Relaxed structures: TiSi4C5

One point defect at a time was put into TiSi4C5: Si-on-C antisite (next to 3 Si and 1 Ti); Si-on-C antisite (next to 4 Si); Ti vacancy. The perfect cell has 40 atoms. Its lattice was held, and the atoms relaxed.

TiSi4C5 (I-4), relaxed in HSE06:
{"group": "I-4", "cell": {"a": 6.984, "c": 4.436}, "sites": [["C", "2c", 0, 0.5, 0.25], ["C", "8g", 0.1057, 0.2096, 0.7339], ["Si", "8g", 0.0995, 0.6975, 0.5005], ["Ti", "2a", 0, 0, 0]]}

TiSi4C5 (I-4), relaxed in r2SCAN+D3(BJ):
{"group": "I-4", "cell": {"a": 6.972, "c": 4.43}, "sites": [["C", "2c", 0, 0.5, 0.25], ["C", "8g", 0.1061, 0.2102, 0.733], ["Si", "8g", 0.0997, 0.6976, 0.5005], ["Ti", "2a", 0, 0, 0]]}

A neutral Si-on-C antisite (next to 3 Si and 1 Ti) in TiSi4C5 (I-4), 40-atom cell, relaxed in HSE06:
40
Lattice="6.9837 0 -4.4361 -6.9837 0 -4.4361 0 6.9837 4.4361" pbc="T T T"
Si -2.128 0.633 -6.698
Si 0.56 2.038 -6.503
C 1.438 0.674 -5.557
C -2.696 1.982 -5.552
C -0.056 3.496 -5.507
Si -4.089 1.25 -4.569
Ti -0.079 0.009 -4.441
Si 2.783 1.354 -4.428
Si -1.419 2.803 -4.431
Si 1.359 4.18 -4.444
C -2.019 4.266 -3.475
C 2.016 2.751 -3.411
C 6.251 1.396 -3.252
C -0.767 1.491 -3.251
C 0.746 5.534 -3.276
Si -4.753 2.881 -3.24
Si -0.675 4.895 -2.289
Si 2.113 6.321 -2.253
Si -2.113 0.697 -2.211
Si 0.683 2.116 -2.239
Ti 3.465 3.468 -2.211
Ti -3.033 3.725 -1.855
C 1.457 0.735 -1.227
C -0.05 3.497 -1.152
C -1.515 6.18 -1.212
C 5.513 6.238 -1.203
C 2.75 5.01 -1.113
C -2.739 1.949 -0.982
C -4.292 5.003 -1.001
Si 1.295 4.379 -0.133
Si -1.349 2.733 0.046
Si -2.811 5.597 0.039
Si 4.168 5.61 -0.038
C -2.047 4.179 1.032
C -3.461 6.961 1.1
C 3.459 6.951 1.1
C 0.664 5.579 1.176
Si -0.723 4.856 2.216
Si 2.08 6.271 2.198
Ti 0.011 6.971 4.396

A neutral Si-on-C antisite (next to 3 Si and 1 Ti) in TiSi4C5 (I-4), 40-atom cell, relaxed in PBEsol:
40
Lattice="6.9867 0 -4.4405 -6.9867 0 -4.4405 0 6.9867 4.4405" pbc="T T T"
Si -2.13 0.63 -6.707
Si 0.564 2.036 -6.513
C 1.441 0.673 -5.565
C -2.697 1.982 -5.559
C -0.054 3.497 -5.517
Si -4.1 1.261 -4.573
Ti -0.085 0.006 -4.455
Si 1.359 4.181 -4.451
Si 2.782 1.356 -4.43
Si -1.419 2.8 -4.44
C -2.018 4.265 -3.483
C 2.015 2.752 -3.415
C 6.259 1.391 -3.257
C -0.765 1.488 -3.258
C 0.749 5.536 -3.282
Si -4.724 2.906 -3.217
Si -0.671 4.898 -2.296
Si 2.113 6.324 -2.257
Si -2.113 0.7 -2.216
Si 0.682 2.115 -2.242
Ti 3.463 3.467 -2.211
Ti -2.995 3.749 -1.827
C 1.454 0.738 -1.227
C -0.055 3.494 -1.154
C -1.524 6.173 -1.218
C 5.511 6.239 -1.208
C 2.75 5.009 -1.113
C -2.743 1.948 -0.984
C -4.296 5.007 -1.001
Si 1.289 4.38 -0.135
Si -1.349 2.726 0.047
Si -2.816 5.603 0.046
Si 4.169 5.611 -0.038
C -2.053 4.176 1.031
C -3.467 6.972 1.102
C 3.457 6.952 1.101
C 0.66 5.582 1.177
Si -0.727 4.857 2.217
Si 2.077 6.273 2.202
Ti 0.007 6.968 4.395

A neutral Si-on-C antisite (next to 3 Si and 1 Ti) in TiSi4C5 (I-4), 40-atom cell, relaxed in r2SCAN:
40
Lattice="6.9959 0 -4.4452 -6.9959 0 -4.4452 0 6.9959 4.4452" pbc="T T T"
Si -2.132 0.636 -6.71
Si 0.561 2.041 -6.517
C 1.445 0.679 -5.574
C -2.699 1.982 -5.557
C -0.055 3.503 -5.519
Si -4.098 1.253 -4.578
Ti -0.079 0.009 -4.452
Si 1.362 4.189 -4.452
Si 2.788 1.357 -4.437
Si -1.419 2.807 -4.44
C -2.017 4.275 -3.487
C 2.017 2.754 -3.422
C 6.258 1.404 -3.255
C -0.77 1.496 -3.254
C 0.749 5.541 -3.278
Si -4.765 2.883 -3.25
Si -0.677 4.904 -2.293
Si 2.116 6.331 -2.257
Si -2.115 0.698 -2.215
Si 0.685 2.119 -2.244
Ti 3.471 3.474 -2.215
Ti -3.04 3.731 -1.861
C 1.463 0.738 -1.233
C -0.049 3.503 -1.154
C -1.521 6.189 -1.218
C 5.519 6.246 -1.21
C 2.753 5.023 -1.11
C -2.741 1.949 -0.981
C -4.302 5.014 -0.999
Si 1.298 4.386 -0.132
Si -1.354 2.738 0.045
Si -2.816 5.606 0.038
Si 4.178 5.62 -0.038
C -2.048 4.189 1.031
C -3.468 6.972 1.102
C 3.466 6.963 1.103
C 0.669 5.584 1.182
Si -0.724 4.865 2.22
Si 2.083 6.282 2.205
Ti 0.01 6.983 4.405

A neutral Si-on-C antisite (next to 3 Si and 1 Ti) in TiSi4C5 (I-4), 40-atom cell, relaxed in r2SCAN+D3(BJ):
40
Lattice="6.9717 0 -4.4304 -6.9717 0 -4.4304 0 6.9717 4.4304" pbc="T T T"
Si -2.124 0.632 -6.689
Si 0.561 2.034 -6.497
C 1.439 0.677 -5.556
C -2.689 1.974 -5.539
C -0.054 3.491 -5.502
Si -4.085 1.251 -4.562
Ti -0.081 0.009 -4.438
Si 2.778 1.352 -4.422
Si -1.415 2.796 -4.427
Si 1.357 4.173 -4.438
C -2.009 4.261 -3.477
C 2.009 2.744 -3.411
C 0.748 5.521 -3.268
C 6.239 1.397 -3.244
C -0.768 1.492 -3.243
Si -4.742 2.879 -3.234
Si -0.673 4.888 -2.287
Si -2.109 0.696 -2.208
Si 0.682 2.112 -2.237
Ti 3.458 3.461 -2.206
Si 2.109 6.31 -2.249
Ti -3.021 3.722 -1.849
C 1.458 0.737 -1.229
C -0.05 3.49 -1.15
C -1.518 6.165 -1.215
C 5.499 6.224 -1.207
C 2.743 5.005 -1.107
C -2.732 1.941 -0.977
C -4.288 4.998 -0.996
Si 1.292 4.37 -0.131
Si -1.348 2.726 0.046
Si -2.808 5.588 0.039
Si 4.162 5.6 -0.039
C -2.042 4.174 1.027
C -3.457 6.95 1.099
C 3.453 6.938 1.099
C 0.665 5.565 1.178
Si -0.723 4.848 2.212
Si 2.075 6.26 2.197
Ti 0.01 6.958 4.389

A neutral Si-on-C antisite (next to 4 Si) in TiSi4C5 (I-4), 40-atom cell, relaxed in HSE06:
{"group": "I-4", "cell": {"a": 9.876, "c": 8.872}, "sites": [["C", "2a", 0, 0, 0], ["C", "2b", 0, 0, 0.5], ["C", "2d", 0, 0.5, 0.75], ["C", "8g", 0.0891, 0.1899, 0.2421], ["C", "8g", 0.0925, 0.7033, 0.9812], ["C", "8g", 0.0951, 0.7032, 0.5024], ["C", "8g", 0.0977, 0.1991, 0.7405], ["Si", "2c", 0, 0.5, 0.25], ["Si", "8g", 0.0432, 0.8536, 0.8696], ["Si", "8g", 0.0501, 0.3523, 0.6278], ["Si", "8g", 0.0512, 0.8515, 0.3774], ["Si", "8g", 0.0557, 0.3287, 0.1043], ["Ti", "8g", 0.2436, 0.2547, 0.3715]]}

A neutral Si-on-C antisite (next to 4 Si) in TiSi4C5 (I-4), 40-atom cell, relaxed in PBEsol:
{"group": "I-4", "cell": {"a": 9.881, "c": 8.881}, "sites": [["C", "2a", 0, 0, 0], ["C", "2b", 0, 0, 0.5], ["C", "2d", 0, 0.5, 0.75], ["C", "8g", 0.0891, 0.1897, 0.2423], ["C", "8g", 0.0925, 0.7032, 0.9809], ["C", "8g", 0.0949, 0.7032, 0.5028], ["C", "8g", 0.0982, 0.199, 0.7403], ["Si", "2c", 0, 0.5, 0.25], ["Si", "8g", 0.0427, 0.8535, 0.8696], ["Si", "8g", 0.0502, 0.3523, 0.6279], ["Si", "8g", 0.0511, 0.8512, 0.3778], ["Si", "8g", 0.0563, 0.3279, 0.1038], ["Ti", "8g", 0.2434, 0.2552, 0.3716]]}

A neutral Si-on-C antisite (next to 4 Si) in TiSi4C5 (I-4), 40-atom cell, relaxed in r2SCAN:
{"group": "I-4", "cell": {"a": 9.894, "c": 8.89}, "sites": [["C", "2a", 0, 0, 0], ["C", "2b", 0, 0, 0.5], ["C", "2d", 0, 0.5, 0.75], ["C", "8g", 0.0889, 0.1898, 0.2416], ["C", "8g", 0.0921, 0.7031, 0.9809], ["C", "8g", 0.0946, 0.7029, 0.5016], ["C", "8g", 0.0972, 0.1989, 0.74], ["Si", "2c", 0, 0.5, 0.25], ["Si", "8g", 0.0433, 0.8535, 0.8697], ["Si", "8g", 0.0502, 0.3522, 0.6276], ["Si", "8g", 0.0511, 0.8514, 0.3773], ["Si", "8g", 0.0556, 0.3289, 0.1045], ["Ti", "8g", 0.2438, 0.2547, 0.3716]]}

A neutral Si-on-C antisite (next to 4 Si) in TiSi4C5 (I-4), 40-atom cell, relaxed in r2SCAN+D3(BJ):
{"group": "I-4", "cell": {"a": 9.86, "c": 8.861}, "sites": [["C", "2a", 0, 0, 0], ["C", "2b", 0, 0, 0.5], ["C", "2d", 0, 0.5, 0.75], ["C", "8g", 0.0887, 0.1898, 0.2417], ["C", "8g", 0.0921, 0.7031, 0.9808], ["C", "8g", 0.0946, 0.7029, 0.5017], ["C", "8g", 0.0972, 0.1989, 0.74], ["Si", "2c", 0, 0.5, 0.25], ["Si", "8g", 0.0432, 0.8535, 0.8697], ["Si", "8g", 0.0501, 0.3523, 0.6277], ["Si", "8g", 0.0511, 0.8514, 0.3774], ["Si", "8g", 0.0557, 0.3288, 0.1045], ["Ti", "8g", 0.2436, 0.2549, 0.3715]]}

A neutral Ti vacancy in TiSi4C5 (I-4), 40-atom cell, spin-polarized, relaxed in HSE06:
{"group": "I-4", "cell": {"a": 9.876, "c": 8.872}, "sites": [["C", "8g", 0.0513, 0.3425, 0.3842], ["C", "8g", 0.0518, 0.3418, 0.8825], ["C", "8g", 0.0522, 0.8421, 0.6326], ["C", "8g", 0.0561, 0.8287, 0.1447], ["C", "8g", 0.2493, 0.7503, 0.8755], ["Si", "8g", 0.1003, 0.2018, 0.7494], ["Si", "8g", 0.101, 0.7009, 0.9989], ["Si", "8g", 0.1022, 0.7008, 0.5004], ["Si", "8g", 0.1031, 0.2009, 0.2513], ["Ti", "2b", 0, 0, 0.5], ["Ti", "2c", 0, 0.5, 0.25], ["Ti", "2d", 0, 0.5, 0.75]]}

A neutral Ti vacancy in TiSi4C5 (I-4), 40-atom cell, spin-polarized, relaxed in PBEsol (doubtful):
{"group": "I-4", "cell": {"a": 9.881, "c": 8.881}, "sites": [["C", "8g", 0.0519, 0.3417, 0.383], ["C", "8g", 0.0519, 0.3427, 0.8832], ["C", "8g", 0.052, 0.8422, 0.6326], ["C", "8g", 0.0551, 0.8327, 0.141], ["C", "8g", 0.2497, 0.2498, 0.6253], ["Si", "8g", 0.0993, 0.201, 0.7511], ["Si", "8g", 0.1009, 0.7022, 0.9988], ["Si", "8g", 0.1014, 0.7011, 0.4999], ["Si", "8g", 0.1028, 0.1995, 0.2495], ["Ti", "2b", 0, 0, 0.5], ["Ti", "2c", 0, 0.5, 0.25], ["Ti", "2d", 0, 0.5, 0.75]]}

A neutral Ti vacancy in TiSi4C5 (I-4), 40-atom cell, spin-polarized, relaxed in r2SCAN:
{"group": "I-4", "cell": {"a": 9.894, "c": 8.89}, "sites": [["C", "8g", 0.0515, 0.342, 0.3845], ["C", "8g", 0.0518, 0.3414, 0.8831], ["C", "8g", 0.0523, 0.8416, 0.633], ["C", "8g", 0.0561, 0.8289, 0.1447], ["C", "8g", 0.2494, 0.7502, 0.8754], ["Si", "8g", 0.1001, 0.2017, 0.7497], ["Si", "8g", 0.101, 0.7012, 0.9991], ["Si", "8g", 0.1021, 0.7007, 0.5004], ["Si", "8g", 0.1029, 0.2007, 0.2511], ["Ti", "2b", 0, 0, 0.5], ["Ti", "2c", 0, 0.5, 0.25], ["Ti", "2d", 0, 0.5, 0.75]]}

A neutral Ti vacancy in TiSi4C5 (I-4), 40-atom cell, spin-polarized, relaxed in r2SCAN+D3(BJ):
{"group": "I-4", "cell": {"a": 9.86, "c": 8.861}, "sites": [["C", "8g", 0.0516, 0.3419, 0.3844], ["C", "8g", 0.0518, 0.3415, 0.8832], ["C", "8g", 0.0523, 0.8416, 0.633], ["C", "8g", 0.0559, 0.8296, 0.144], ["C", "8g", 0.2496, 0.7501, 0.8752], ["Si", "8g", 0.0999, 0.2016, 0.7499], ["Si", "8g", 0.1011, 0.7013, 0.999], ["Si", "8g", 0.102, 0.7008, 0.5003], ["Si", "8g", 0.1029, 0.2006, 0.2509], ["Ti", "2b", 0, 0, 0.5], ["Ti", "2c", 0, 0.5, 0.25], ["Ti", "2d", 0, 0.5, 0.75]]}
